Relaxed structures: NiAl

The amount of Pd in strained NiAl was varied, by putting it in place of one Ni atom in cells of 32, 16 and 8 atoms. In each cell the atoms and the lattice normal to the strained plane relaxed.

NiAl (Cmmm), under -2% of biaxial strain in the (110) plane, relaxed in PBE (VASP):
{"group": "Cmmm", "cell": {"a": 4.01, "b": 4.137, "c": 2.836}, "sites": [["Al", "2c", 0, 0.5, 0.5], ["Ni", "2a", 0, 0, 0]]}

Pd substituting for Ni in NiAl (Cmmm), under -2% of biaxial strain in the (110) plane, 6.25% Pd, relaxed in PBE (VASP):
{"group": "Immm", "cell": {"a": 8.021, "b": 8.36, "c": 11.343}, "sites": [["Al", "8l", 0, 0.2493, 0.3753], ["Al", "8l", 0, 0.2559, 0.1274], ["Al", "8m", 0.2439, 0.5, 0.3717], ["Al", "8m", 0.249, 0, 0.3756], ["Ni", "2b", 0, 0.5, 0.5], ["Ni", "2c", 0, 0, 0.5], ["Ni", "2d", 0, 0.5, 0], ["Ni", "4i", 0, 0, 0.2504], ["Ni", "4j", 0, 0.5, 0.2487], ["Ni", "8k", 0.25, 0.25, 0.25], ["Ni", "8n", 0.2497, 0.2498, 0.5], ["Pd", "2a", 0, 0, 0]]}

Pd substituting for Ni in NiAl (Cmmm), under -2% of biaxial strain in the (110) plane, 12.5% Pd, relaxed in PBE (VASP):
{"group": "Fmmm", "cell": {"a": 8.021, "b": 8.416, "c": 11.343}, "sites": [["Al", "16m", 0, 0.2435, 0.3729], ["Al", "16n", 0.2433, 0, 0.3722], ["Ni", "4b", 0, 0, 0.5], ["Ni", "8e", 0.25, 0.25, 0], ["Ni", "8f", 0.25, 0.25, 0.25], ["Ni", "8i", 0, 0, 0.2458], ["Pd", "4a", 0, 0, 0]]}

Pd substituting for Ni in NiAl (Cmmm), under -2% of biaxial strain in the (110) plane, 25% Pd, relaxed in PBE (VASP):
8
Lattice="-2.8357 4.0103 0 -2.8357 -4.0103 0 -2.8357 0 4.2825" pbc="T T T"
Al -1.418 -2.005 0
Ni -2.836 0 0
Pd 0 0 0
Al -1.418 2.005 0
Ni -2.836 -2.005 2.141
Al -4.254 0 2.141
Al -1.418 0 2.141
Ni -2.836 2.005 2.141
